Trigonal ScBi3S6 from first principles

The starting structure is a calculated one from the Alexandria database (agm006025530).

PBEsol: plane-wave DFT (our DFT code), gave the structure
MACE-MPA-0: machine-learned potential, relaxed for itself
r2SCAN: meta-GGA DFT (our DFT code), relaxed for itself
MS-B86bl: meta-GGA DFT (VASP), relaxed for itself

Computing times, on virtual CPUs of a shared AMD EPYC server
Method | k-points | One run
PBEsol (our DFT code) | 3×3×3 | 38 s on 1 CPU
r2SCAN (our DFT code) | 3×3×3 | 35 s on 1 CPU
MS1 (VASP) | 3×3×3 | not given
MS-B86bl (VASP) | 3×3×3 | not given
HSE06 (our DFT code) | 2×2×2 | 51 s on 2 CPUs
HSE06 (VASP) | 2×2×2 | not given
MACE-MPA-0 | n/a | under 1 s on 1 CPU
One run is the wall time to compute the 20-atom cell from scratch, at fixed geometry with those k-points, plus any analysis of its bands, orbitals and charges, which differs between methods. Semilocal runs correct the energies, forces and stresses of HSE06 (our DFT code) and HSE06 (VASP) for a coarse k-mesh, and a single run's time leaves them out.

The formation energy's elemental references include the S8 molecule. MS-B86bl is a meta-GGA “made simple”, meant for molecules on metals.

Property | Method and value
Formation energy (eV/atom) | PBEsol gives −0.751, MACE-MPA-0 gives −0.712, r2SCAN gives −0.848, MS-B86bl gives −0.631
Mean static permittivity | r2SCAN gives 32.9
Bulk modulus (GPa) | PBEsol gives 59, MACE-MPA-0 gives 49, r2SCAN gives 49
Long-wavelength refractive index | r2SCAN gives 3.05
Shear modulus (GPa) | PBEsol gives 15, MACE-MPA-0 gives 14, r2SCAN gives 17

At 0 K, PBEsol finds no imaginary vibration at the zone centre.

data_ScBi3S6
_symmetry_space_group_name_H-M 'R-3'
_symmetry_Int_Tables_number 148
_cell_length_a 11.57
_cell_length_b 11.57
_cell_length_c 13.272
_cell_angle_alpha 90
_cell_angle_beta 90
_cell_angle_gamma 120
loop_
_atom_site_label
_atom_site_fract_x
_atom_site_fract_y
_atom_site_fract_z
S1 0.0249 0.199 0.3976
S2 0.1899 0.1567 0.1161
Sc1 0 0 0
Sc2 0 0 0.5
Bi1 0.0551 0.2674 0.1996

Sc has 6 S at 2.55 to 2.56 Å; Bi has 6 S at 2.70 to 2.91 Å.